Relaxed structures: Th2Ni17

One point defect at a time was put into Th2Ni17: Ni vacancy (10-fold site); Ni-on-Th antisite (18-fold site); Th vacancy (20-fold site). The perfect cell has 38 atoms. Its lattice was held, and the atoms relaxed.

A neutral Ni vacancy (10-fold site) in Th2Ni17 (P63/mmc), 38-atom cell, spin-polarized, relaxed in r2SCAN:
{"group": "C2/m", "cell": {"a": 14.37, "b": 8.297, "c": 7.989, "beta": 90.0}, "sites": [["Ni", "2b", 0, 0.5, 0], ["Ni", "4e", 0.25, 0.25, 0], ["Ni", "4f", 0.25, 0.25, 0.5], ["Ni", "4i", 0.1635, 0, 0.4819], ["Ni", "4i", 0.1657, 0, 0.0206], ["Ni", "4i", 0.1662, 0.5, 0.1005], ["Ni", "4i", 0.1696, 0.5, 0.3948], ["Ni", "8j", 0.0241, 0.3583, 0.2578], ["Ni", "8j", 0.0819, 0.2548, 0.5189], ["Ni", "8j", 0.0827, 0.2502, 0.9799], ["Ni", "8j", 0.1631, 0.2135, 0.2503], ["Ni", "8j", 0.1866, 0.1418, 0.7509], ["Th", "4i", 0.0001, 0, 0.2492], ["Th", "4i", 0.1667, 0.5, 0.7467]]}

A neutral Ni vacancy (10-fold site) in Th2Ni17 (P63/mmc), 38-atom cell, spin-polarized, relaxed in PBEsol:
{"group": "C2/m", "cell": {"a": 14.266, "b": 8.236, "c": 7.957, "beta": 90.0}, "sites": [["Ni", "2b", 0, 0.5, 0], ["Ni", "4e", 0.25, 0.25, 0], ["Ni", "4f", 0.25, 0.25, 0.5], ["Ni", "4i", 0.1633, 0, 0.481], ["Ni", "4i", 0.1655, 0, 0.0211], ["Ni", "4i", 0.1662, 0.5, 0.1005], ["Ni", "4i", 0.1688, 0.5, 0.3963], ["Ni", "8j", 0.0225, 0.3564, 0.2571], ["Ni", "8j", 0.082, 0.2555, 0.5197], ["Ni", "8j", 0.0827, 0.2502, 0.98], ["Ni", "8j", 0.163, 0.2116, 0.2505], ["Ni", "8j", 0.1856, 0.1425, 0.7504], ["Th", "4i", 0.0002, 0, 0.2495], ["Th", "4i", 0.1669, 0.5, 0.7473]]}

A neutral Ni-on-Th antisite (18-fold site) in Th2Ni17 (P63/mmc), 38-atom cell, spin-polarized, relaxed in r2SCAN:
{"group": "P3m1", "cell": {"a": 8.297, "c": 7.989}, "sites": [["Ni", "1a", 0, 0, 0.1064], ["Ni", "1a", 0, 0, 0.4032], ["Ni", "1b", "1/3", "2/3", 0.6057], ["Ni", "1b", "1/3", "2/3", 0.8974], ["Ni", "1c", "2/3", "1/3", 0.6544], ["Ni", "3d", 0.0013, 0.5007, 0.0237], ["Ni", "3d", 0.1661, 0.3321, 0.0003], ["Ni", "3d", 0.1665, 0.3329, 0.506], ["Ni", "3d", 0.3388, 0.1694, 0.9831], ["Ni", "3d", 0.3422, 0.1711, 0.5252], ["Ni", "3d", 0.5008, 0.0016, 0.4847], ["Ni", "6e", 0.0305, 0.3751, 0.7539], ["Ni", "6e", 0.2896, 0.0044, 0.2533], ["Th", "1a", 0, 0, 0.7534], ["Th", "1b", "1/3", "2/3", 0.2529], ["Th", "1c", "2/3", "1/3", 0.2495]]}

A neutral Ni-on-Th antisite (18-fold site) in Th2Ni17 (P63/mmc), 38-atom cell, spin-polarized, relaxed in PBEsol:
{"group": "P3m1", "cell": {"a": 8.236, "c": 7.957}, "sites": [["Ni", "1a", 0, 0, 0.3514], ["Ni", "1b", "1/3", "2/3", 0.5967], ["Ni", "1b", "1/3", "2/3", 0.8946], ["Ni", "1c", "2/3", "1/3", 0.1011], ["Ni", "1c", "2/3", "1/3", 0.3954], ["Ni", "3d", 0.0004, 0.5002, 0.494], ["Ni", "3d", 0.0014, 0.5007, 0.9997], ["Ni", "3d", 0.1634, 0.3268, 0.4757], ["Ni", "3d", 0.1635, 0.3269, 0.0164], ["Ni", "3d", 0.3309, 0.1655, 0.5145], ["Ni", "3d", 0.3356, 0.1678, 0.9758], ["Ni", "6e", 0.0455, 0.3746, 0.7467], ["Ni", "6e", 0.3618, 0.0394, 0.2461], ["Th", "1a", 0, 0, 0.7476], ["Th", "1b", "1/3", "2/3", 0.2464], ["Th", "1c", "2/3", "1/3", 0.7471]]}

A neutral Th vacancy (20-fold site) in Th2Ni17 (P63/mmc), 38-atom cell, spin-polarized, relaxed in r2SCAN:
{"group": "P-6m2", "cell": {"a": 8.297, "c": 7.989}, "sites": [["Ni", "2h", "1/3", "2/3", 0.1466], ["Ni", "2i", "2/3", "1/3", 0.3535], ["Ni", "6l", 0.0448, 0.3739, 0], ["Ni", "6m", 0.3758, 0.0477, 0.5], ["Ni", "6n", 0.1649, 0.3299, 0.269], ["Ni", "6n", 0.3375, 0.1688, 0.226], ["Ni", "6n", 0.5001, 0.0003, 0.2486], ["Th", "1a", 0, 0, 0], ["Th", "1b", 0, 0, 0.5], ["Th", "1d", "1/3", "2/3", 0.5]]}

A neutral Th vacancy (20-fold site) in Th2Ni17 (P63/mmc), 38-atom cell, spin-polarized, relaxed in PBEsol:
{"group": "P-6m2", "cell": {"a": 8.236, "c": 7.957}, "sites": [["Ni", "2h", "1/3", "2/3", 0.352], ["Ni", "2i", "2/3", "1/3", 0.1495], ["Ni", "6l", 0.3743, 0.0462, 0], ["Ni", "6m", 0.0432, 0.3721, 0.5], ["Ni", "6n", 0.165, 0.33, 0.2305], ["Ni", "6n", 0.3372, 0.1686, 0.2736], ["Ni", "6n", 0.5001, 0.0002, 0.2512], ["Th", "1a", 0, 0, 0], ["Th", "1b", 0, 0, 0.5], ["Th", "1c", "1/3", "2/3", 0]]}
